Orthorhombic Cs3KRb2Te6 from first principles

Cs3KRb2Te6 was modelled from CsRbS2 (Imm2) by replacing 33.3% of the Rb by K in an ordered pattern, then replacing S by Te.

PBEsol: plane-wave DFT (GPAW), gave the structure
HSE06: hybrid DFT (VASP), at the PBEsol geometry
SevenNet-l3i5: machine-learned potential, relaxed for itself
r2SCAN: meta-GGA DFT (VASP), at the PBEsol geometry

Computing times, on virtual CPUs of a shared Intel Xeon server
Method | k-points | One run
PBEsol (GPAW) | 4×4×4 | 5.7 min on 8 CPUs
r2SCAN (VASP) | 4×4×4 | not given
B1WC (VASP) | 2×2×2 | not given
HSE06 (VASP) | 2×2×2 | not given
SevenNet-l3i5 | n/a | under 1 s on 1 CPU
One run is the wall time to compute the 12-atom cell from scratch, at fixed geometry with those k-points, plus any analysis of its bands, orbitals and charges, which differs between methods.

The cell's proportions changed by 29% as it relaxed. Spin-orbit coupling is left out of the properties listed below, though the crystal holds Te.

{"space_group": "Imm2 (No. 44)", "abc_angstrom": [6.639, 17.109, 10.432], "angles": [90, 90, 90], "sites": [["Te", "4c", 0.2898, 0, 0.2787], ["Te", "8e", 0.2902, 0.3364, 0.2706], ["K", "2a", 0, 0, 0.5833], ["Rb", "4d", 0, 0.3334, 0.5815], ["Cs", "2a", 0, 0, 0.9691], ["Cs", "4d", 0, 0.3312, 0.9642]]}

Property | Method and value
Band gap (eV) | PBEsol gives 0.55, HSE06 gives 1.43, r2SCAN gives 0.88
Formation energy (eV/atom) | PBEsol gives −0.789, SevenNet-l3i5 gives −0.880
Volume per atom (Å³) | PBEsol gives 49.37, SevenNet-l3i5 gives 54.78
Bulk modulus (GPa) | SevenNet-l3i5 gives 7
Harmonic-mean electron mass (m_e) | r2SCAN gives 0.318
Harmonic-mean hole mass (m_e) | r2SCAN gives 1.23

In PBEsol the gap is indirect; the valence edge is mainly Te p; the conduction edge is mainly Te p.

At 0 K, SevenNet-l3i5 finds no imaginary vibration in a supercell of 24 atoms.